Trigonal Na2IrF6 from first principles

Na2IrF6 was built from Ag2IrF6 (P-31m; itself a constructed crystal) by replacing Ag by Na.

PBEsol: plane-wave DFT (our DFT code), gave the structure
SevenNet-0: machine-learned potential, relaxed for itself
r2SCAN: meta-GGA DFT (our DFT code), relaxed for itself

Computing times, on virtual CPUs of a shared AMD EPYC server
Method | k-points | One run
PBEsol (our DFT code) | 7×7×6 | 27 s on 1 CPU
r2SCAN (our DFT code) | 7×7×6 | 28 s on 1 CPU
TASK (VASP) | 7×7×6 | not given
HSEsol (VASP) | 4×4×4 | not given
HSE06 (our DFT code) | 7×7×6 | 52 s on 8 CPUs
SevenNet-0 | n/a | under 1 s on 1 CPU
One run is the wall time to compute the 9-atom cell from scratch, at fixed geometry with those k-points, plus any analysis of its bands, orbitals and charges, which differs between methods.

Spin-orbit coupling is left out of the properties listed below, though the crystal holds Ir. The density of states is a broadened average over interpolated bands, and can be 20% or more from the value at the Fermi level itself. Bulk Na2IrF6 was computed with parallel spins. At its relaxed geometry under PBEsol, the lower of two antiparallel starts ends within 15 meV per magnetic atom, so the true order is left open.

The crystal is trigonal (P-31m). Its primitive cell in fractional coordinates:
a, b, c = 5.494, 5.494, 4.623 Å; α, β, γ = 90°, 90°, 120°
F 0.2929 0 0.2635
F 0.7071 0 0.7365
F 0 0.2929 0.2635
F 0 0.7071 0.7365
F 0.7071 0.7071 0.2635
F 0.2929 0.2929 0.7365
Na 0.3333 0.6667 0
Na 0.6667 0.3333 0
Ir 0 0 0.5

At 0 K, PBEsol finds no imaginary vibration at the zone centre.

Property | PBEsol | SevenNet-0 | r2SCAN
Band gap (eV) | 0.00 | n/a | 0.45
Formation energy (eV/atom) | −2.091 | −2.101 | −2.332
Spin moment per atom (μB) | 0.11 | n/a | 0.11
Volume per atom (Å³) | 13.43 | 13.98 | 13.20
Bulk modulus (GPa) | 43 | 38 | 49
Density of states within 0.4 eV of E_F (states/eV per atom) | 0.57 | n/a | n/a

It has no band gap in PBEsol, and the states at the Fermi level are mainly Ir d and F p. Local-orbital LDA in the program SIESTA disagrees on the volume per atom, giving 12.21 Å³.

A sample of this composition has been made, with a cell that fits P321 (Pedersen et al., 2016).